Relaxed structures: InGaAl4P6

In InGaAl4P6, one In atom in 4 was replaced by Zn or Ge. All runs used one cell of 48 atoms, in which the atoms and the lattice relaxed.

Zn substituting for In in InGaAl4P6 (P3m1), 1 in 4, spin-polarized, relaxed in r2SCAN:
{"group": "P3m1", "cell": {"a": 7.792, "c": 19.22}, "sites": [["Al", "1a", 0, 0, 0.5], ["Al", "1b", "1/3", "2/3", 0.173], ["Al", "1c", "2/3", "1/3", 0.3357], ["Al", "1c", "2/3", "1/3", 0.8256], ["Al", "3d", 0.0001, 0.5, 0.5001], ["Al", "3d", 0.1659, 0.3319, 0.8282], ["Al", "3d", 0.1664, 0.3328, 0.3364], ["Al", "3d", 0.3279, 0.1639, 0.1717], ["Ga", "1b", "1/3", "2/3", 0.665], ["Ga", "3d", 0.3331, 0.1666, 0.6636], ["In", "3d", 0.0048, 0.5024, 0.0015], ["P", "1a", 0, 0, 0.1273], ["P", "1a", 0, 0, 0.6231], ["P", "1b", "1/3", "2/3", 0.2963], ["P", "1b", "1/3", "2/3", 0.7888], ["P", "1c", "2/3", "1/3", 0.4596], ["P", "1c", "2/3", "1/3", 0.9482], ["P", "3d", 0.0005, 0.5002, 0.6235], ["P", "3d", 0.1565, 0.3131, 0.9508], ["P", "3d", 0.1667, 0.3333, 0.4598], ["P", "3d", 0.3327, 0.1664, 0.7866], ["P", "3d", 0.3328, 0.1664, 0.2955], ["P", "3d", 0.5002, 0.0003, 0.1333], ["Zn", "1a", 0, 0, 0.0046]]}

Zn substituting for In in InGaAl4P6 (P3m1), 1 in 4, spin-polarized, relaxed in PBEsol:
{"group": "P3m1", "cell": {"a": 7.775, "c": 19.171}, "sites": [["Al", "1a", 0, 0, 0.5], ["Al", "1b", "1/3", "2/3", 0.1727], ["Al", "1c", "2/3", "1/3", 0.3357], ["Al", "1c", "2/3", "1/3", 0.8257], ["Al", "3d", 0.0001, 0.5001, 0.5002], ["Al", "3d", 0.1659, 0.3319, 0.8285], ["Al", "3d", 0.1664, 0.3328, 0.3363], ["Al", "3d", 0.3278, 0.1639, 0.1715], ["Ga", "1b", "1/3", "2/3", 0.6651], ["Ga", "3d", 0.3332, 0.1666, 0.6636], ["In", "3d", 0.0055, 0.5028, 0.0013], ["P", "1a", 0, 0, 0.1268], ["P", "1a", 0, 0, 0.6233], ["P", "1b", "1/3", "2/3", 0.2962], ["P", "1b", "1/3", "2/3", 0.7889], ["P", "1c", "2/3", "1/3", 0.4596], ["P", "1c", "2/3", "1/3", 0.9485], ["P", "3d", 0.0006, 0.5003, 0.6237], ["P", "3d", 0.1557, 0.3115, 0.9511], ["P", "3d", 0.1667, 0.3333, 0.4598], ["P", "3d", 0.3326, 0.1663, 0.7866], ["P", "3d", 0.3329, 0.1664, 0.2953], ["P", "3d", 0.5002, 0.0005, 0.1329], ["Zn", "1a", 0, 0, 0.0049]]}

Ge substituting for In in InGaAl4P6 (P3m1), 1 in 4, relaxed in r2SCAN:
{"group": "P3m1", "cell": {"a": 7.81, "c": 19.149}, "sites": [["Al", "1a", 0, 0, 0.4997], ["Al", "1b", "1/3", "2/3", 0.1742], ["Al", "1c", "2/3", "1/3", 0.3346], ["Al", "1c", "2/3", "1/3", 0.8254], ["Al", "3d", 0.1648, 0.3296, 0.8272], ["Al", "3d", 0.1666, 0.3332, 0.3365], ["Al", "3d", 0.3316, 0.1658, 0.1717], ["Al", "3d", 0.5001, 0.0002, 0.4997], ["Ga", "1b", "1/3", "2/3", 0.6652], ["Ga", "3d", 0.333, 0.1665, 0.663], ["Ge", "1a", 0, 0, 0.9981], ["In", "3d", 0.5014, 0.0028, 0.0032], ["P", "1a", 0, 0, 0.125], ["P", "1a", 0, 0, 0.6232], ["P", "1b", "1/3", "2/3", 0.297], ["P", "1b", "1/3", "2/3", 0.7909], ["P", "1c", "2/3", "1/3", 0.459], ["P", "1c", "2/3", "1/3", 0.9479], ["P", "3d", 0.0004, 0.5002, 0.1344], ["P", "3d", 0.0005, 0.5002, 0.6237], ["P", "3d", 0.1602, 0.3204, 0.9518], ["P", "3d", 0.1666, 0.3332, 0.4601], ["P", "3d", 0.3309, 0.1654, 0.2951], ["P", "3d", 0.3332, 0.1666, 0.7869]]}

Ge substituting for In in InGaAl4P6 (P3m1), 1 in 4, relaxed in PBEsol:
{"group": "P3m1", "cell": {"a": 7.796, "c": 19.096}, "sites": [["Al", "1a", 0, 0, 0.4997], ["Al", "1b", "1/3", "2/3", 0.1741], ["Al", "1c", "2/3", "1/3", 0.3343], ["Al", "1c", "2/3", "1/3", 0.8253], ["Al", "3d", 0.1647, 0.3295, 0.8272], ["Al", "3d", 0.1666, 0.3332, 0.3365], ["Al", "3d", 0.3313, 0.1657, 0.1715], ["Al", "3d", 0.5002, 0.0004, 0.4997], ["Ga", "1b", "1/3", "2/3", 0.6652], ["Ga", "3d", 0.3331, 0.1665, 0.6629], ["Ge", "1a", 0, 0, 0.9983], ["In", "3d", 0.5015, 0.0029, 0.0032], ["P", "1a", 0, 0, 0.1248], ["P", "1a", 0, 0, 0.6234], ["P", "1b", "1/3", "2/3", 0.2971], ["P", "1b", "1/3", "2/3", 0.791], ["P", "1c", "2/3", "1/3", 0.4589], ["P", "1c", "2/3", "1/3", 0.948], ["P", "3d", 0.0004, 0.5002, 0.1343], ["P", "3d", 0.0005, 0.5003, 0.6239], ["P", "3d", 0.1605, 0.321, 0.952], ["P", "3d", 0.1666, 0.3332, 0.4602], ["P", "3d", 0.3307, 0.1654, 0.2951], ["P", "3d", 0.3331, 0.1666, 0.7868]]}
